Relaxed structures: InGaBP3

In InGaBP3, every P atom was replaced by As or Sb. Each began in the structure of InGaBP3, and the atoms and the lattice relaxed within its symmetry.

InGaBP3 (Cm), relaxed in r2SCAN:
{"group": "Cm", "cell": {"a": 12.415, "b": 3.684, "c": 5.406, "beta": 115.78}, "sites": [["B", "2a", 0.1645, 0.5, 0.6734], ["Ga", "2a", 0.0064, 0, 0.0065], ["In", "2a", 0.3293, 0, 0.333], ["P", "2a", 0.026, 0.5, 0.763], ["P", "2a", 0.1565, 0, 0.4649], ["P", "2a", 0.3173, 0.5, 0.0093]]}

InGaBP3 (Cm), relaxed in PBEsol:
{"group": "Cm", "cell": {"a": 12.362, "b": 3.658, "c": 5.387, "beta": 115.82}, "sites": [["B", "2a", 0.1645, 0.5, 0.6718], ["Ga", "2a", 0.0066, 0, 0.0072], ["In", "2a", 0.3291, 0, 0.3337], ["P", "2a", 0.0264, 0.5, 0.7621], ["P", "2a", 0.1565, 0, 0.467], ["P", "2a", 0.3169, 0.5, 0.0082]]}

InGaBAs3 (Cm), relaxed in PBEsol:
{"group": "Cm", "cell": {"a": 12.889, "b": 3.826, "c": 5.607, "beta": 115.78}, "sites": [["As", "2a", 0.0246, 0.5, 0.7609], ["As", "2a", 0.1572, 0, 0.465], ["As", "2a", 0.318, 0.5, 0.0129], ["B", "2a", 0.1646, 0.5, 0.6722], ["Ga", "2a", 0.0066, 0, 0.0066], ["In", "2a", 0.3289, 0, 0.3323]]}

InGaBSb3 (Cm), relaxed in r2SCAN:
{"group": "Cm", "cell": {"a": 14.017, "b": 4.174, "c": 6.068, "beta": 115.63}, "sites": [["B", "2a", 0.1646, 0.5, 0.6702], ["Ga", "2a", 0.0056, 0, 0.0059], ["In", "2a", 0.3299, 0, 0.3329], ["Sb", "2a", 0.0222, 0.5, 0.7606], ["Sb", "2a", 0.1585, 0, 0.4597], ["Sb", "2a", 0.3192, 0.5, 0.0208]]}

InGaBSb3 (Cm), relaxed in PBEsol:
{"group": "Cm", "cell": {"a": 13.942, "b": 4.142, "c": 6.042, "beta": 115.67}, "sites": [["B", "2a", 0.1646, 0.5, 0.6689], ["Ga", "2a", 0.0059, 0, 0.0067], ["In", "2a", 0.3295, 0, 0.3335], ["Sb", "2a", 0.0227, 0.5, 0.7598], ["Sb", "2a", 0.1585, 0, 0.4617], ["Sb", "2a", 0.3188, 0.5, 0.0194]]}

InGaBAs3 (Cm), held on the lattice of InGaBP3, relaxed in r2SCAN:
{"group": "Cm", "cell": {"a": 12.415, "b": 3.685, "c": 5.405, "beta": 115.77}, "sites": [["As", "2a", 0.0251, 0.5, 0.7634], ["As", "2a", 0.1562, 0, 0.4632], ["As", "2a", 0.3186, 0.5, 0.0121], ["B", "2a", 0.1644, 0.5, 0.6676], ["Ga", "2a", 0.0063, 0, 0.0076], ["In", "2a", 0.3294, 0, 0.3361]]}

InGaBAs3 (Cm), held on the lattice of InGaBP3, relaxed in PBEsol:
{"group": "Cm", "cell": {"a": 12.362, "b": 3.659, "c": 5.386, "beta": 115.81}, "sites": [["As", "2a", 0.1818, 0, 0.989], ["As", "2a", 0.3439, 0.5, 0.5349], ["As", "2a", 0.4744, 0, 0.2375], ["B", "2a", 0.3355, 0, 0.3338], ["Ga", "2a", 0.4934, 0.5, 0.9916], ["In", "2a", 0.1709, 0.5, 0.6632]]}
